Crystal record: W3SiO8 (Immm)

This crystal was derived from SiO2 (P42/mnm) by replacing 75% of the Si by W in an ordered pattern.

Structure relaxed by r2SCAN in the program VASP. Relaxed separately: the machine-learned potential PET-OMAD-S.

Computing times, on virtual CPUs of a shared Intel Xeon server
Method | k-points | One run
r2SCAN (VASP) | 7×7×7 | 3.7 min on 2 CPUs
r2SCAN+rVV10 (VASP) | 7×7×7 | 11 min on 1 CPU
PET-OMAD-S | n/a | under 1 s on 1 CPU
One run is the wall time to compute the 12-atom cell from scratch, at fixed geometry with those k-points, plus any analysis of its bands, orbitals and charges, which differs between methods.

The density of states is a broadened average over interpolated bands, and can be 20% or more from the value at the Fermi level itself.

Formation energy (eV/atom): r2SCAN gives −2.176
Volume per atom (Å³): r2SCAN gives 10.21, PET-OMAD-S gives 10.13
Bulk modulus (GPa): PET-OMAD-S gives 288
Density of states within 0.4 eV of E_F (states/eV per atom): r2SCAN gives 0.29

It has no band gap in r2SCAN, and the states at the Fermi level are mainly W d.

At 0 K, PET-OMAD-S finds it unstable, with imaginary vibration at the zone centre (down to 138i cm⁻¹).

Orthorhombic, Immm (No. 71), with a = 5.839 Å, b = 6.310 Å, c = 6.649 Å
O 8n (0.224, 0.312, 0), 4i (0, 0, 0.202), 4j (1/2, 0, 0.235)
W 4e (0.281, 0, 0), 2c (0, 0, 1/2)
Si 2d (0, 1/2, 0)